Relaxed structures: Ru

Films of Ru with (0001) faces were cut to different thicknesses. Each has the bulk's composition, and bare surfaces. The in-plane lattice was held at the bulk's, and all atoms relaxed.

Ru (R-3m), relaxed in optB86b-vdW (VASP):
{"group": "R-3m", "cell": {"a": 2.703, "c": 19.331}, "sites": [["Ru", "3a", 0, 0, 0], ["Ru", "6c", 0, 0, 0.2207]]}

Ru (R-3m), relaxed in OFR2 (VASP):
{"group": "R-3m", "cell": {"a": 2.692, "c": 19.254}, "sites": [["Ru", "3a", 0, 0, 0], ["Ru", "6c", 0, 0, 0.2207]]}

Ru (R-3m), relaxed in rev-vdW-DF2 (CP2K):
{"group": "R-3m", "cell": {"a": 2.717, "c": 19.429}, "sites": [["Ru", "3a", 0, 0, 0], ["Ru", "6c", 0, 0, 0.2207]]}

The (0001) surface of Ru (R-3m), 4.3 Å film, relaxed in r2SCAN (our DFT code):
2
Lattice="2.6994 0 0 -1.3497 2.3378 0 0 0 15.0757" pbc="T T F"
Ru 1.35 0.779 6.55
Ru 0 0 8.526

The (0001) surface of Ru (R-3m), 4.3 Å film, relaxed in PBEsol (our DFT code):
2
Lattice="2.687 0 0 -1.3435 2.327 0 0 0 15.0757" pbc="T T F"
Ru 1.344 0.776 6.551
Ru 0 0 8.525

The (0001) surface of Ru (R-3m), 4.3 Å film, relaxed in optB86b-vdW (VASP):
2
Lattice="2.7029 0 0 -1.3515 2.3408 0 0 0 15.0757" pbc="T T F"
Ru 1.351 0.78 6.543
Ru 0 0 8.533

The (0001) surface of Ru (R-3m), 4.3 Å film, relaxed in OFR2 (VASP):
2
Lattice="2.6924 0 0 -1.3462 2.3316 0 0 0 15.0757" pbc="T T F"
Ru 1.346 0.777 6.548
Ru 0 0 8.528

The (0001) surface of Ru (R-3m), 4.3 Å film, relaxed in rev-vdW-DF2 (CP2K):
2
Lattice="2.7165 0 0 -1.3583 2.3526 0 0 0 15.0757" pbc="T T F"
Ru 1.358 0.784 6.537
Ru 0 0 8.538

The (0001) surface of Ru (R-3m), 10.7 Å film, relaxed in r2SCAN (our DFT code):
5
Lattice="2.6994 0 0 -1.3497 2.3378 0 0 0 21.4835" pbc="T T F"
Ru 1.35 0.779 6.54
Ru 0 0 8.567
Ru 1.35 0.779 10.742
Ru 0 1.559 12.916
Ru 1.35 0.779 14.943

The (0001) surface of Ru (R-3m), 10.7 Å film, relaxed in PBEsol (our DFT code):
5
Lattice="2.687 0 0 -1.3435 2.327 0 0 0 21.4835" pbc="T T F"
Ru 1.344 0.776 6.552
Ru 0 0 8.577
Ru 1.344 0.776 10.742
Ru 0 1.551 12.906
Ru 1.344 0.776 14.931

The (0001) surface of Ru (R-3m), 10.7 Å film, relaxed in optB86b-vdW (VASP):
5
Lattice="2.7029 0 0 -1.3515 2.3408 0 0 0 21.4835" pbc="T T F"
Ru 1.351 0.78 6.524
Ru 0 0 8.565
Ru 1.351 0.78 10.742
Ru 0 1.561 12.918
Ru 1.351 0.78 14.96

The (0001) surface of Ru (R-3m), 10.7 Å film, relaxed in OFR2 (VASP):
5
Lattice="2.6924 0 0 -1.3462 2.3316 0 0 0 21.4835" pbc="T T F"
Ru 1.346 0.777 6.542
Ru 0 0 8.572
Ru 1.346 0.777 10.742
Ru 0 1.554 12.912
Ru 1.346 0.777 14.941

The (0001) surface of Ru (R-3m), 10.7 Å film, relaxed in rev-vdW-DF2 (CP2K):
5
Lattice="2.7165 0 0 -1.3583 2.3526 0 0 0 21.4835" pbc="T T F"
Ru 1.358 0.784 6.501
Ru 0 0 8.554
Ru 1.358 0.784 10.742
Ru 0 1.568 12.93
Ru 1.358 0.784 14.982

The (0001) surface of Ru (R-3m), 17.1 Å film, relaxed in r2SCAN (our DFT code):
8
Lattice="2.6994 0 0 -1.3497 2.3378 0 0 0 27.8914" pbc="T T F"
Ru 1.35 0.779 6.532
Ru 0 0 8.556
Ru 1.35 0.779 10.731
Ru 0 1.559 12.908
Ru 1.35 0.779 14.983
Ru 0 1.559 17.16
Ru 0 0 19.336
Ru 0 1.559 21.359

The (0001) surface of Ru (R-3m), 17.1 Å film, relaxed in PBEsol (our DFT code):
8
Lattice="2.687 0 0 -1.3435 2.327 0 0 0 27.8914" pbc="T T F"
Ru 1.344 0.776 6.557
Ru 0 0 8.578
Ru 1.344 0.776 10.743
Ru 0 1.551 12.91
Ru 1.344 0.776 14.981
Ru 0 1.551 17.149
Ru 0 0 19.314
Ru 0 1.551 21.334

The (0001) surface of Ru (R-3m), 17.1 Å film, relaxed in optB86b-vdW (VASP):
8
Lattice="2.7029 0 0 -1.3515 2.3408 0 0 0 27.8914" pbc="T T F"
Ru 1.351 0.78 6.51
Ru 0 0 8.547
Ru 1.351 0.78 10.723
Ru 0 1.561 12.904
Ru 1.351 0.78 14.987
Ru 0 1.561 17.168
Ru 0 0 19.345
Ru 0 1.561 21.381

The (0001) surface of Ru (R-3m), 17.1 Å film, relaxed in OFR2 (VASP):
8
Lattice="2.6924 0 0 -1.3462 2.3316 0 0 0 27.8914" pbc="T T F"
Ru 1.346 0.777 6.536
Ru 0 0 8.564
Ru 1.346 0.777 10.734
Ru 0 1.554 12.907
Ru 1.346 0.777 14.984
Ru 0 1.554 17.157
Ru 0 0 19.328
Ru 0 1.554 21.355

The (0001) surface of Ru (R-3m), 17.1 Å film, relaxed in rev-vdW-DF2 (CP2K):
8
Lattice="2.7165 0 0 -1.3583 2.3526 0 0 0 27.8914" pbc="T T F"
Ru 1.358 0.784 6.468
Ru 0 0 8.517
Ru 1.358 0.784 10.706
Ru 0 1.568 12.898
Ru 1.358 0.784 14.994
Ru 0 1.568 17.185
Ru 0 0 19.375
Ru 0 1.568 21.423
